Magnetic moments of Pr3Fe4Ge4 (I-42m)

The starting structure is that of Eu3Ni4Ga4 (I-43m), with Eu replaced by Pr, Ni replaced by Fe, and Ga replaced by Ge.

VASP relaxed the atoms and the lattice in PBE, with PBE PAW potentials (Fe_pv, Ge_d, Pr_3), a 520 eV cutoff, Gaussian smearing of 0.1 eV and 5×5×5 k-points along the computed cell's own vectors. The spins are collinear and spin–orbit coupling is left out, so no moment has an orbital part. An atom's moment is the part within a sphere round it, so the atoms' moments needn't add up to the cell's. In a test, such moments on V to Ni lay typically 0.2 to 0.4 μB from measured ordered moments. In a test, a search of spin orders like the one below ended with antiparallel spins for three in four known antiferromagnets, and with parallel ones for seven in eight ferromagnets.

Computing times, on virtual CPUs of a shared Intel Xeon server
Method | k-points | Work | Runs | Total CPU time
PBE (VASP) | 5×5×5 | 1 cell of 11 atoms, relaxed | 10 | 13 h
A total includes any relaxation, mostly from another method's geometry, and further runs for band edges, spin states, other properties or references, whose cells and meshes can differ.

The relaxed crystal lies within 0.1 Å of the higher symmetry I-43m. In a test of crystals so near a higher symmetry, about one in twenty had stopped over 1 meV per atom short of its minimum. The 4f electrons of Pr are frozen in the core, as in Pr³⁺, so no computed moment includes theirs. By Hund's rules the free ion has 3.2 μB, from spin and orbit together, and a crystal's field can lower that. The PBE formation energy is against the pure elements, each relaxed by the same method, and has no fitted corrections. In a test on known compounds, such values lay typically 0.05 eV per atom from measured enthalpies, and over 0.18 in one case of ten. It doesn't show whether the crystal is stable against other compounds.

The crystal is tetragonal (I-42m). Its 11-atom cell in extended XYZ format, in Å:
11
Lattice="-3.7174 3.7174 3.7284 3.7174 -3.7174 3.7284 3.7174 3.7174 -3.7284" pbc="T T T"
Fe 0.879 0.879 6.537
Fe 2.838 2.838 2.809
Fe -0.879 0.879 0.92
Fe 0.879 -0.879 0.92
Ge 2.253 2.253 5.177
Ge 1.464 1.464 1.449
Ge 2.253 -2.253 2.28
Ge -2.253 2.253 2.28
Pr 0 3.717 0
Pr 3.717 0 0
Pr 0 0 3.728

Spin moments in μB, without the 4f electrons of Pr, in the same order of atoms:
PBE: 1.36 1.36 −1.36 −1.36 0.00 0.00 0.00 0.00 0.00 0.00 0.00

Net spin moment of the 11-atom cell, without the 4f electrons of Pr: PBE gives 0.00 μB
Formation energy: PBE gives −0.436 eV/atom
Volume: PBE gives 18.74 Å³ per atom

In PBE the state given has antiparallel spins that cancel, and no gap or one of under 0.1 eV. Its spins started with sizes of 3 μB on Fe. The crystal was first relaxed from a start with parallel spins, and two other patterns of signs were then tried at that geometry. The lower lay 10 meV per atom of Fe below the first state, so it was relaxed in its turn and is the one given. The first had parallel spins, with a net moment of 2.19 μB for this cell. So small a difference leaves the true order open. The relaxation kept the symmetry of the atoms and their starting spins. Any distortions of under 0.02 Å were then averaged out. The crystal started in the space group I-43m and ended in I-42m. That change may belong to this one state at 0 K, and need not be seen in a sample.